Crystal record: KMgBO3 (P63/mmc)

KMgBO3 was modelled from NaMgBO3 (C2/c) by replacing Na by K.

PBEsol: plane-wave DFT (VASP), gave the structure
PBE0@PBE: hybrid DFT (GPAW), at the PBEsol geometry
MACE-MPA-0: machine-learned potential, relaxed for itself
r2SCAN+rVV10: meta-GGA DFT (VASP), relaxed for itself

Computing times, on virtual CPUs of a shared Intel Xeon server
Method | k-points | One run
PBEsol (VASP) | 6×6×5 | not given
r2SCAN+rVV10 (VASP) | 6×6×5 | not given
PBE0@PBE (GPAW) | 3×3×3 | 90 s on 4 CPUs
MACE-MPA-0 | n/a | under 1 s on 1 CPU
One run is the wall time to compute the 12-atom cell from scratch, at fixed geometry with those k-points, plus any analysis of its bands, orbitals and charges, which differs between methods.

The crystal is hexagonal (P63/mmc). Its primitive cell in extended XYZ format, in Å:
12
Lattice="2.6019 -4.522 0.2152 2.6019 4.522 0.2152 -0.4598 0 5.5598" pbc="T T T"
B 2.487 -1.507 1.605
B 2.257 1.507 4.385
O 1.052 0.809 4.285
O 2.487 -2.903 1.605
O 3.462 0.809 4.485
O 1.282 -0.809 1.506
O 2.257 2.903 4.385
O 3.691 -0.809 1.705
K 2.487 1.507 1.605
K 2.257 -1.507 4.385
Mg -0.23 0 2.78
Mg 0 0 0

At 0 K, PBEsol finds no imaginary vibration at the zone centre.

Property | Method and value
Band gap (eV) | PBEsol gives 4.08, PBE0@PBE gives 6.86, r2SCAN+rVV10 gives 4.99
Formation energy (eV/atom) | PBEsol gives −2.453, MACE-MPA-0 gives −2.499, r2SCAN+rVV10 gives −2.665
Volume per atom (Å³) | PBEsol gives 10.98, MACE-MPA-0 gives 11.36, r2SCAN+rVV10 gives 10.84
Mean static permittivity | PBEsol gives 7.9
Bulk modulus (GPa) | PBEsol gives 108, MACE-MPA-0 gives 93
Harmonic-mean electron mass (m_e) | PBEsol gives 0.452, r2SCAN+rVV10 gives 0.456
Harmonic-mean hole mass (m_e) | PBEsol gives 1.25, r2SCAN+rVV10 gives 1.28

In PBEsol the gap is direct; the valence edge is mainly O p; the conduction edge is mainly O s and Mg s.